Crystal record: NbWV2S8 (Imm2)

NbWV2S8 was modelled from NbWV2O8 (Imm2; itself made from VO2 by substitution) by replacing O by S.

VASP relaxed the cell in PBEsol, with PBE PAW potentials (S, V_sv, Nb_sv, W_sv), a 520 eV cutoff, Gaussian smearing of 0.1 eV. That geometry also served for r2SCAN (VASP).

Computing times, on virtual CPUs of a shared server
Method | k-points | One run
PBEsol (VASP) | 6×6×6 | 2.5 min on 6 CPUs
r2SCAN (VASP) | 6×6×6 | 4.4 min on 8 CPUs
One run is the wall time to compute the 12-atom cell from scratch, at fixed geometry with those k-points, plus any analysis of its bands, orbitals and charges, which differs between methods.

A machine-learned potential finds that this structure, once disturbed, distorts and gains at least 12 meV per atom. The density of states is a broadened average over interpolated bands, and can be 20% or more from the value at the Fermi level itself. The formation energy's elemental references include the S8 molecule.

{"space_group": "Imm2 (No. 44)", "abc_angstrom": [8.148, 8.157, 6.482], "angles": [90, 90, 90], "sites": [["S", "4d", 0, 0.286, 0.9948], ["S", "4c", 0.207, 0, 0.7555], ["S", "4d", 0, 0.3077, 0.5064], ["S", "4c", 0.2104, 0, 0.2415], ["V", "2a", 0, 0, 0.0061], ["V", "2b", 0.5, 0, 0.2826], ["Nb", "2a", 0, 0, 0.4908], ["W", "2b", 0, 0.5, 0.2242]]}

Formation energy (eV/atom): PBEsol gives −0.775
Volume per atom (Å³): PBEsol gives 17.95
Density of states within 0.4 eV of E_F (states/eV per atom): PBEsol gives 0.62, r2SCAN gives 0.56

It has no band gap in PBEsol, and the states at the Fermi level are mainly V d and S p.